Crystal record: LuNbO4 (I41/a)

LuNbO4 was built from LuVO4 (I41/a) by replacing V by Bi, then replacing Bi by Nb.

Our DFT code relaxed the cell in HSE06, with our DFT code's soft PAW datasets, plane waves to 420 eV, Gaussian smearing of 0.02 eV. That geometry also served for the hybrid DSH+SOC (our DFT code). A copy was also relaxed with r2SCAN (our DFT code) and the machine-learned potential MACE-MPA-0.

Computing times, on virtual CPUs of a shared AMD EPYC server
Method | k-points | One run
HSE06 (our DFT code) | 5×5×5 | 60 s on 2 CPUs
r2SCAN (our DFT code) | 5×5×5 | 40 s on 1 CPU
r2SCAN+D3(BJ) (our DFT code) | 5×5×5 | 21 s on 1 CPU
DSH+SOC (our DFT code) | 3×3×3 | 4.4 min on 2 CPUs
HSE06+BSE (VASP) | 5×5×5 | not given
MACE-MPA-0 | n/a | under 1 s on 1 CPU
One run is the wall time to compute the 12-atom cell from scratch, at fixed geometry with those k-points, plus any analysis of its bands, orbitals and charges, which differs between methods. One run of DSH+SOC (our DFT code) leaves out the run for its permittivity. The time of a method with +BSE in its name includes its semilocal bands and screening, but not the run whose gap it borrows.

DSH is the doubly screened hybrid on PBE, with full exact exchange at short range, a share 1/ε∞ at long range, and a range that follows from the valence electrons' density. By the cell's electronic permittivity in r2SCAN, 1/ε∞ is 22.1%.

Band gap (eV): HSE06 gives 5.49, r2SCAN gives 4.22, DSH+SOC gives 6.68
Formation energy (eV/atom): HSE06 gives −3.258, r2SCAN gives −3.429, MACE-MPA-0 gives −3.293
Volume per atom (Å³): HSE06 gives 11.93, r2SCAN gives 11.88, MACE-MPA-0 gives 12.22
Harmonic-mean hole mass (m_e): HSE06 gives 2.02, r2SCAN gives 2.06
Highest TO phonon at Γ (cm⁻¹): MACE-MPA-0 gives 774

In HSE06 the gap is indirect.

A sample of this composition has been made, with a cell that fits C2/c (Fulle et al., 2016).

At 0 K, PBEsol in our DFT code finds it unstable against strain, though r2SCAN+D3(BJ) in our DFT code finds no imaginary vibration at the zone centre.

Tetragonal, I41/a (No. 88, origin choice 1), with a = 5.138 Å, c = 10.851 Å
O 16f (0.248, 0.320, 0.0896)
Nb 4b (0, 0, 1/2)
Lu 4a (0, 0, 0)

Lu has 8 O at 2.30 to 2.35 Å; Nb has 4 O at 1.86 Å.